Relaxed structures: InAl2BN4

In InAl2BN4, every N atom was replaced by P or As. Each began in the structure of InAl2BN4, and the atoms and the lattice relaxed within its symmetry.

InAl2BN4 (P3m1), unstable to distortion according to a learned potential, relaxed in PBE (GPAW):
{"group": "P3m1", "cell": {"a": 3.116, "c": 10.235}, "sites": [["Al", "1a", 0, 0, 0.235], ["Al", "1c", "2/3", "1/3", 0.9866], ["B", "1a", 0, 0, 0.7795], ["In", "1c", "2/3", "1/3", 0.5169], ["N", "1a", 0, 0, 0.4164], ["N", "1a", 0, 0, 0.9258], ["N", "1c", "2/3", "1/3", 0.1705], ["N", "1c", "2/3", "1/3", 0.7292]]}

InAl2BN4 (P3m1), unstable to distortion according to a learned potential, relaxed in TPSS (VASP):
{"group": "P3m1", "cell": {"a": 3.101, "c": 10.24}, "sites": [["Al", "1a", 0, 0, 0.2343], ["Al", "1c", "2/3", "1/3", 0.9874], ["B", "1a", 0, 0, 0.78], ["In", "1c", "2/3", "1/3", 0.5174], ["N", "1a", 0, 0, 0.4142], ["N", "1a", 0, 0, 0.9266], ["N", "1c", "2/3", "1/3", 0.17], ["N", "1c", "2/3", "1/3", 0.7302]]}

InAl2BP4 (P3m1), relaxed in PBE (GPAW):
{"group": "P3m1", "cell": {"a": 3.792, "c": 12.765}, "sites": [["Al", "1a", 0, 0, 0.2434], ["Al", "1c", "2/3", "1/3", 0.9905], ["B", "1a", 0, 0, 0.7658], ["In", "1c", "2/3", "1/3", 0.517], ["P", "1a", 0, 0, 0.4278], ["P", "1a", 0, 0, 0.9219], ["P", "1c", "2/3", "1/3", 0.1763], ["P", "1c", "2/3", "1/3", 0.7173]]}

InAl2BP4 (P3m1), relaxed in TPSS (VASP):
{"group": "P3m1", "cell": {"a": 3.783, "c": 12.744}, "sites": [["Al", "1a", 0, 0, 0.2429], ["Al", "1c", "2/3", "1/3", 0.9908], ["B", "1a", 0, 0, 0.7664], ["In", "1c", "2/3", "1/3", 0.5169], ["P", "1a", 0, 0, 0.4267], ["P", "1a", 0, 0, 0.9227], ["P", "1c", "2/3", "1/3", 0.1761], ["P", "1c", "2/3", "1/3", 0.7175]]}

InAl2BAs4 (P3m1), relaxed in TPSS (VASP):
{"group": "P3m1", "cell": {"a": 3.944, "c": 13.248}, "sites": [["Al", "1a", 0, 0, 0.2431], ["Al", "1c", "2/3", "1/3", 0.9913], ["As", "1a", 0, 0, 0.4273], ["As", "1a", 0, 0, 0.9243], ["As", "1c", "2/3", "1/3", 0.1769], ["As", "1c", "2/3", "1/3", 0.7162], ["B", "1a", 0, 0, 0.7651], ["In", "1c", "2/3", "1/3", 0.5159]]}
